Relaxed structures: Hf3AlN

Biaxial strain was applied to Hf3AlN in the (001) plane. Positive strain is tensile. Indices refer to the conventional cell of the ordered crystal (Cmcm). The atoms and the rest of the lattice relaxed, so that the only stress is the imposed one.

Hf3AlN (Cmcm), relaxed in PBE (VASP):
{"group": "Cmcm", "cell": {"a": 3.318, "b": 11.387, "c": 8.89}, "sites": [["Al", "4c", 0, 0.2528, 0.25], ["Hf", "4c", 0, 0.0424, 0.75], ["Hf", "8f", 0, 0.3719, 0.5416], ["N", "4a", 0, 0, 0]]}

Hf3AlN (Cmcm), +0.75% biaxial strain in the (001) plane, relaxed in PBE (VASP):
{"group": "Cmcm", "cell": {"a": 3.343, "b": 11.472, "c": 8.842}, "sites": [["Al", "4c", 0, 0.2533, 0.75], ["Hf", "4c", 0, 0.0435, 0.25], ["Hf", "8f", 0, 0.3726, 0.0427], ["N", "4a", 0, 0, 0]]}

Hf3AlN (Cmcm), +1.5% biaxial strain in the (001) plane, relaxed in PBE (VASP):
{"group": "Cmcm", "cell": {"a": 3.367, "b": 11.558, "c": 8.795}, "sites": [["Al", "4c", 0, 0.2538, 0.75], ["Hf", "4c", 0, 0.0445, 0.25], ["Hf", "8f", 0, 0.3734, 0.0438], ["N", "4a", 0, 0, 0]]}

Hf3AlN (Cmcm), +2.25% biaxial strain in the (001) plane, relaxed in PBE (VASP):
{"group": "Cmcm", "cell": {"a": 3.392, "b": 11.643, "c": 8.751}, "sites": [["Al", "4c", 0, 0.2543, 0.75], ["Hf", "4c", 0, 0.0456, 0.25], ["Hf", "8f", 0, 0.3741, 0.0449], ["N", "4a", 0, 0, 0]]}

Hf3AlN (Cmcm), +2.25% biaxial strain in the (001) plane, other dimensions held, relaxed in PBE (VASP):
{"group": "Cmcm", "cell": {"a": 3.392, "b": 11.643, "c": 8.89}, "sites": [["Al", "4c", 0, 0.2538, 0.75], ["Hf", "4c", 0, 0.0436, 0.25], ["Hf", "8f", 0, 0.3741, 0.043], ["N", "4a", 0, 0, 0]]}
